Relaxed structures: Hg2Zn3S5

Films of Hg2Zn3S5 with (11-20) faces were cut to different thicknesses. Each has the bulk's composition, and bare surfaces. Indices refer to the conventional cell of the ordered crystal (R3m). The in-plane lattice was held at the bulk's, and all atoms relaxed.

The (11-20) surface of Hg2Zn3S5 (R3m), 3.9 Å film, relaxed in PBEsol:
20
Lattice="16.4385 0.0004 0 -0.9287 6.7009 0 0 0 14.9575" pbc="T T F"
S 1.815 3.547 6.13
S 14.518 5.261 6.243
S 5.553 1.96 6.437
S 8.927 0.308 6.508
S 11.797 2.711 6.476
Hg -0.441 3.384 7.069
Zn 6.804 0.267 7.241
Hg 3.224 1.78 7.222
Zn 9.709 2.305 7.185
Zn 12.538 4.724 7.154
Zn 6.34 3.617 7.716
Hg 2.759 5.13 7.73
Zn 13.003 1.373 7.806
Zn 9.245 5.656 7.776
Hg 0.024 0.034 7.886
S 8.461 3.658 8.452
S 5.087 5.31 8.518
S 11.334 6.061 8.485
S 14.984 1.911 8.714
S 2.281 0.197 8.822

The (11-20) surface of Hg2Zn3S5 (R3m), 5.9 Å film, relaxed in PBEsol:
30
Lattice="16.4385 0.0004 0 -0.9287 6.7009 0 0 0 16.9108" pbc="T T F"
S 2.007 3.8 6.173
S 14.422 5.545 6.234
S 9.049 0.04 6.508
S 5.719 1.953 6.465
S 11.853 2.615 6.452
Hg -0.363 3.783 6.635
Hg 3.307 1.799 6.849
Zn 12.449 4.718 6.933
Zn 6.861 0.099 7.008
Zn 9.729 2.138 6.966
Zn 12.739 1.768 8.447
S 15.037 2.217 8.419
S 2.164 0.274 8.471
Zn 6.247 3.059 8.459
S 8.569 3.465 8.457
Hg 2.557 4.79 8.467
S 5.152 5.187 8.461
Zn 8.998 5.798 8.457
S 11.35 6.083 8.453
Hg 15.039 6.578 8.467
Zn 6.866 0.099 9.911
Zn 9.737 2.138 9.943
Zn 12.456 4.724 9.974
Hg 3.31 1.82 10.092
Hg -0.389 3.72 10.217
S 9.054 0.042 10.407
S 11.864 2.616 10.444
S 5.724 1.953 10.455
S 14.435 5.527 10.681
S 1.974 3.797 10.75

The (11-20) surface of Hg2Zn3S5 (R3m), 7.8 Å film, relaxed in PBEsol:
40
Lattice="16.4385 0.0004 0 -0.9287 6.7009 0 0 0 18.8641" pbc="T T F"
S 1.928 3.675 6.024
S 14.447 5.406 6.136
S 5.723 1.984 6.481
S 11.839 2.667 6.488
S 9.045 0.12 6.55
Hg -0.396 3.599 6.756
Hg 3.326 1.842 6.969
Zn 12.496 4.739 7.048
Zn 9.746 2.189 7.102
Zn 6.888 0.181 7.152
Hg 2.653 4.921 8.057
Hg 15.31 6.634 8.097
Zn 12.759 1.718 8.371
Zn 6.249 3.151 8.388
Zn 9.044 5.815 8.392
S 15.044 2.113 8.5
S 8.567 3.511 8.533
S 5.157 5.248 8.527
S 11.373 6.086 8.519
S 2.275 0.3 8.578
S 9.031 0.16 10.331
S 5.621 1.898 10.337
S 11.838 2.736 10.345
S 1.811 3.651 10.286
S 14.58 5.463 10.363
Zn 9.509 2.464 10.471
Zn 12.294 5.068 10.493
Zn 5.785 6.502 10.476
Hg 3.117 1.571 10.807
Hg 15.775 3.283 10.766
Zn 6.423 3.531 11.712
Zn 12.96 1.389 11.816
Zn 9.281 5.54 11.762
Hg 2.862 5.193 11.896
Hg 0.067 0.247 12.106
S 8.581 3.47 12.313
S 5.259 5.335 12.383
S 11.375 6.017 12.376
S 14.912 2.055 12.728
S 2.392 0.324 12.84
